Monoclinic AgAu2Al from first principles

This crystal was modelled from MgAu2Al (Cm) by replacing Mg by Ag.

We optimised the atoms and lattice with plane-wave r2SCAN, keeping the symmetry. For comparison we relaxed it with PBEsol.

Computing times, on virtual CPUs of a shared AMD EPYC server
Method | k-points | One run
r2SCAN | 13×13×9 | 2 min on 1 CPU
PBEsol | 13×13×9 | 81 s on 1 CPU
r2SCAN+SOC | 13×13×9 | 2.6 min on 8 CPUs
HSE06 | 11×11×7 | 59 s on 6 CPUs
HISS+SOC | 11×11×7 | 3.1 min on 16 CPUs
One run is the wall time to compute the 4-atom cell from scratch, at fixed geometry with those k-points, plus any analysis of its bands, orbitals and charges, which differs between methods.

The cell's proportions changed by 29% as it relaxed. To within 0.02 Å, the relaxed crystal has the higher symmetry Imm2. A machine-learned potential finds that this structure, once disturbed, distorts and gains at least 8 meV per atom. In a test of crystals so near a higher symmetry, about one in twenty had stopped over 1 meV per atom short of its minimum. The plasma energy is the unscreened one, from the bands' slopes on the Fermi surface, which was sampled on a fine grid of its own, and not on the k-mesh. It is not the plasmon's energy, which is shifted by transitions between bands. Among metals that have been measured, Drude fits to optical data mostly come within 10% of such values for simple and noble metals. They are up to about 40% lower for transition metals and their compounds, and lower still for strongly correlated ones. The mean over directions is a root mean square. Spin-orbit coupling can matter with Au: in tests on metals with 5d elements, it lowered the plasma energy by 5% typically and 17% at most. The product ρλ of resistivity and mean free path follows from the Fermi surface alone, which was sampled on a fine grid of its own, and not on the k-mesh. It assumes one mean free path λ for all electrons, and gives neither ρ nor λ by itself. The smaller it is, the less resistivity a thin film's or wire's surfaces add. As a guide to real films it is rough: among metals that have been measured, fits to resistivity against thickness match it for some, and are larger for most, at times tenfold. The mean over directions is a harmonic one. Spin-orbit coupling can matter with Au: in tests on W and Pt, it raised ρλ by 10 to 25%.

The crystal is monoclinic, Cm (No. 8), with a = 9.727 Å, b = 3.595 Å, c = 4.248 Å, β = 115.8°. Its sites are Ag 2a (0.979, 0, 0.023); Al 2a (0.238, 0, 0.782); Au 2a (0.751, 0, 0.295), 2a (0.519, 0, 0.563).

At 0 K, PBEsol finds no imaginary vibration at the zone centre, though the machine-learned potential PET-OMAD-S finds it unstable, with imaginary vibration in a supercell of 64 atoms (down to 30i cm⁻¹).

Formation energy (eV/atom): r2SCAN gives −0.199, PBEsol gives −0.245
Volume per atom (Å³): r2SCAN gives 16.71, PBEsol gives 16.32
Drude plasma energy (mean over directions), in eV: r2SCAN gives 6.63, PBEsol gives 6.54
Resistivity times mean free path, ρλ (mean over directions), in 10⁻¹⁶ Ω m²: r2SCAN gives 13.0, PBEsol gives 12.3

It has no band gap in r2SCAN. It has none in HSE06 or HISS+SOC either. The force field EAM has no result, as it relaxes the crystal to another structure.